Computed properties of Zr2Sn3S2Se8 (P3m1)

The starting structure is that of SnSe2 (P-3m1), with 1/5 of the Se replaced by S and 2/5 of the Sn replaced by Zr in one ordered arrangement.

Structure relaxed by r2SCAN+D3(BJ) in the program VASP. Relaxed separately: the hybrid HSE06+D3 (VASP), rev-vdW-DF2 (VASP) and the machine-learned potential SevenNet-l3i5+D3(BJ).

Computing times, on virtual CPUs of a shared Intel Xeon server
Method | k-points | One run
r2SCAN+D3(BJ) (VASP) | 7×7×1 | not given
r2SCAN+D3(BJ) (GPAW) | 7×7×1 | 16 min on 8 CPUs
rev-vdW-DF2 (VASP) | 7×7×1 | not given
r2SCAN-L (VASP) | 7×7×1 | not given
HSE06+D3 (VASP) | 4×4×1 | not given
LC-ωPBE (VASP) | 4×4×1 | not given
SevenNet-l3i5+D3(BJ) | n/a | under 1 s on 1 CPU
One run is the wall time to compute the 15-atom cell from scratch, at fixed geometry with those k-points, plus any analysis of its bands, orbitals and charges, which differs between methods. Semilocal runs correct the energies, forces and stresses of HSE06+D3 (VASP) for a coarse k-mesh, and a single run's time leaves them out.

The formation energy's elemental references include the S8 molecule. HSE06+D3 (VASP): In tests on layered crystals, this functional mostly had a layer's own lattice within 1%, but put the layers 2 to 3% too far apart. The HSE06+D3 k-mesh is coarse, which can put its gap about 0.05 eV off.

The crystal is trigonal (P3m1). Its primitive cell in POSCAR format:
Zr2Sn3S2Se8
1.0
3.7825 0 0
-1.8913 3.2758 0
0 0 30.6959
S Se Zr Sn
2 8 2 3
Direct
0.3333 0.6667 0.0495
0.3333 0.6667 0.4477
0.6667 0.3333 0.1475
0.6667 0.3333 0.3497
0.3333 0.6667 0.2497
0.6667 0.3333 0.5457
0.6667 0.3333 0.7501
0.3333 0.6667 0.6491
0.6667 0.3333 0.9533
0.3333 0.6667 0.8536
0 0 0.0052
0 0 0.1986
0 0 0.4011
0 0 0.5974
0 0 0.8019

Property | r2SCAN+D3(BJ) | HSE06+D3 | rev-vdW-DF2 | SevenNet-l3i5+D3(BJ)
Band gap (eV) | 0.74 | 1.10 | 0.37 | n/a
Formation energy (eV/atom) | −0.933 | n/a | −0.794 | −0.792
Volume per atom (Å³) | 25.36 | 25.75 | 25.27 | 25.00
Harmonic-mean electron mass (m_e) | 0.542 | n/a | n/a | n/a
Harmonic-mean hole mass (m_e) | 0.31 | n/a | n/a | n/a

In r2SCAN+D3(BJ) the gap is indirect; the valence edge is mainly Se p. LC-ωPBE typically makes a semiconductor's gap 4.5 eV too wide. The hybrid LC-ωPBE in the program VASP disagrees on the band gap, giving 5.79 eV.